Relaxed structures: SnSi5C6

In SnSi5C6, one C atom in 24 (site 6 of 6) was replaced by N or P. All runs used one cell of 48 atoms, in which the atoms and the lattice relaxed.

SnSi5C6 (P3m1), relaxed in LDA (VASP):
{"group": "P3m1", "cell": {"a": 3.143, "c": 15.517}, "sites": [["C", "1a", 0, 0, 0.4495], ["C", "1a", 0, 0, 0.8076], ["C", "1b", "1/3", "2/3", 0.1283], ["C", "1b", "1/3", "2/3", 0.6077], ["C", "1c", "2/3", "1/3", 0.2888], ["C", "1c", "2/3", "1/3", 0.9668], ["Si", "1a", 0, 0, 0.3284], ["Si", "1b", "1/3", "2/3", 0.0068], ["Si", "1b", "1/3", "2/3", 0.4891], ["Si", "1c", "2/3", "1/3", 0.1677], ["Si", "1c", "2/3", "1/3", 0.8456], ["Sn", "1a", 0, 0, 0.6674]]}

N substituting for C (site 6 of 6) in SnSi5C6 (P3m1), 1 in 24, relaxed in LDA (VASP):
{"group": "P3m1", "cell": {"a": 6.284, "c": 15.475}, "sites": [["C", "1a", 0, 0, 0.7111], ["C", "1b", "1/3", "2/3", 0.3913], ["C", "1b", "1/3", "2/3", 0.8726], ["C", "1c", "2/3", "1/3", 0.1919], ["C", "1c", "2/3", "1/3", 0.5505], ["C", "3d", 0.0007, 0.5003, 0.0333], ["C", "3d", 0.1661, 0.3322, 0.1908], ["C", "3d", 0.1668, 0.3336, 0.5504], ["C", "3d", 0.3315, 0.1657, 0.8728], ["C", "3d", 0.3332, 0.1666, 0.3919], ["C", "3d", 0.5001, 0.0001, 0.7117], ["N", "1a", 0, 0, 0.0337], ["Si", "1a", 0, 0, 0.1551], ["Si", "1a", 0, 0, 0.8321], ["Si", "1b", "1/3", "2/3", 0.5104], ["Si", "1b", "1/3", "2/3", 0.9943], ["Si", "1c", "2/3", "1/3", 0.6718], ["Si", "3d", 0.0001, 0.5001, 0.1545], ["Si", "3d", 0.0009, 0.5005, 0.833], ["Si", "3d", 0.1668, 0.3337, 0.6716], ["Si", "3d", 0.3332, 0.1666, 0.5107], ["Si", "3d", 0.341, 0.1705, 0.9934], ["Sn", "1c", "2/3", "1/3", 0.3322], ["Sn", "3d", 0.1663, 0.3325, 0.3318]]}

P substituting for C (site 6 of 6) in SnSi5C6 (P3m1), 1 in 24, relaxed in LDA (VASP):
{"group": "P3m1", "cell": {"a": 6.34, "c": 15.627}, "sites": [["C", "1a", 0, 0, 0.7107], ["C", "1b", "1/3", "2/3", 0.3948], ["C", "1b", "1/3", "2/3", 0.8708], ["C", "1c", "2/3", "1/3", 0.192], ["C", "1c", "2/3", "1/3", 0.5506], ["C", "3d", 0.0009, 0.5005, 0.7093], ["C", "3d", 0.003, 0.5015, 0.0337], ["C", "3d", 0.1663, 0.3326, 0.5504], ["C", "3d", 0.1689, 0.3379, 0.1961], ["C", "3d", 0.3353, 0.1677, 0.393], ["C", "3d", 0.3376, 0.1688, 0.8682], ["P", "1a", 0, 0, 0.0332], ["Si", "1a", 0, 0, 0.1721], ["Si", "1a", 0, 0, 0.8316], ["Si", "1b", "1/3", "2/3", 0.5122], ["Si", "1b", "1/3", "2/3", 0.9931], ["Si", "1c", "2/3", "1/3", 0.6707], ["Si", "3d", 0.0015, 0.5007, 0.8291], ["Si", "3d", 0.0018, 0.5009, 0.1553], ["Si", "3d", 0.1663, 0.3325, 0.6706], ["Si", "3d", 0.3342, 0.1671, 0.5112], ["Si", "3d", 0.3748, 0.1874, 0.9874], ["Sn", "1c", "2/3", "1/3", 0.3326], ["Sn", "3d", 0.1674, 0.3348, 0.336]]}
